Trigonal ScAl2BSb4 from first principles

This crystal was built from GaAl2BN4 (P3m1; itself made from AlN by substitution) by replacing Ga by Sc, then replacing N by Sb.

Method
VASP relaxed the cell in PBE, with PBE PAW potentials (B, Al, Sc_sv, Sb), a 520 eV cutoff, Gaussian smearing of 0.02 eV. A copy was also relaxed with the machine-learned potential PET-MAD-S 1.6.

Computing times, on virtual CPUs of a shared server
Method | k-points | One run
PBE (VASP) | 7×7×2 | 84 s on 1 CPU
PET-MAD-S 1.6 | n/a | under 1 s on 1 CPU
One run is the wall time to compute the 8-atom cell from scratch, at fixed geometry with those k-points, plus any analysis of its bands, orbitals and charges, which differs between methods.

A machine-learned potential finds that this structure, once disturbed, distorts and gains at least 82 meV per atom.

Structure
data_ScAl2BSb4
_symmetry_space_group_name_H-M 'P3m1'
_symmetry_Int_Tables_number 156
_cell_length_a 4.216
_cell_length_b 4.216
_cell_length_c 14.793
_cell_angle_alpha 90
_cell_angle_beta 90
_cell_angle_gamma 120
loop_
_atom_site_label
_atom_site_fract_x
_atom_site_fract_y
_atom_site_fract_z
B1 0 0 0.9948
Sb1 0.3333 0.6667 0.4435
Sb2 0 0 0.1512
Sb3 0.3333 0.6667 0.9488
Sb4 0 0 0.6963
Al1 0 0 0.5144
Al2 0.3333 0.6667 0.7647
Sc1 0.3333 0.6667 0.2462

Sc has 4 Sb at 2.81 to 2.92 Å; Al has 4 Sb at 2.64 to 2.72 Å; B has 4 Sb at 2.31 to 2.53 Å.

Properties
Property | Method and value
Formation energy (eV/atom) | PBE gives 0.084, PET-MAD-S 1.6 gives −0.013
Volume per atom (Å³) | PBE gives 28.46, PET-MAD-S 1.6 gives 27.88

It has no band gap in PBE.

Stability
At 0 K, PET-MAD-S 1.6 finds it unstable against strain. In PBE it is unstable against its elements.